Relaxed structures: Cd2Hg2Se3Te

Shear strain was applied to Cd2Hg2Se3Te between [100] and [001]. The strain is the decrease of the right angle between them, in hundredths of a radian. Indices refer to the conventional cell of the ordered crystal (Pm). On the hexagonal axes of the simpler crystal in which Se and Te aren't told apart, [001] is of the type <10-10> and [100] is of the type <0001>. Only the atoms relaxed in the strained cells.

Cd2Hg2Se3Te (Pm), +2.25% shear strain between [100] and [001], relaxed in PBEsol:
{"group": "Pm", "cell": {"a": 7.171, "b": 4.389, "c": 7.598, "beta": 91.28}, "sites": [["Cd", "1a", 0.9949, 0, 0.6649], ["Cd", "1b", 0.0231, 0.5, 0.163], ["Hg", "1a", 0.492, 0, 0.3453], ["Hg", "1b", 0.4907, 0.5, 0.8228], ["Se", "1a", 0.1219, 0, 0.338], ["Se", "1a", 0.6243, 0, 0.6715], ["Se", "1b", 0.1191, 0.5, 0.8274], ["Te", "1b", 0.6306, 0.5, 0.1671]]}

Cd2Hg2Se3Te (Pm), +6.75% shear strain between [100] and [001], relaxed in PBEsol:
{"group": "Pm", "cell": {"a": 7.174, "b": 4.389, "c": 7.602, "beta": 93.85}, "sites": [["Cd", "1a", 0.9944, 0, 0.6611], ["Cd", "1b", 0.023, 0.5, 0.1588], ["Hg", "1a", 0.491, 0, 0.3443], ["Hg", "1b", 0.4918, 0.5, 0.8226], ["Se", "1a", 0.1211, 0, 0.3381], ["Se", "1a", 0.6248, 0, 0.6756], ["Se", "1b", 0.1195, 0.5, 0.8273], ["Te", "1b", 0.631, 0.5, 0.1723]]}
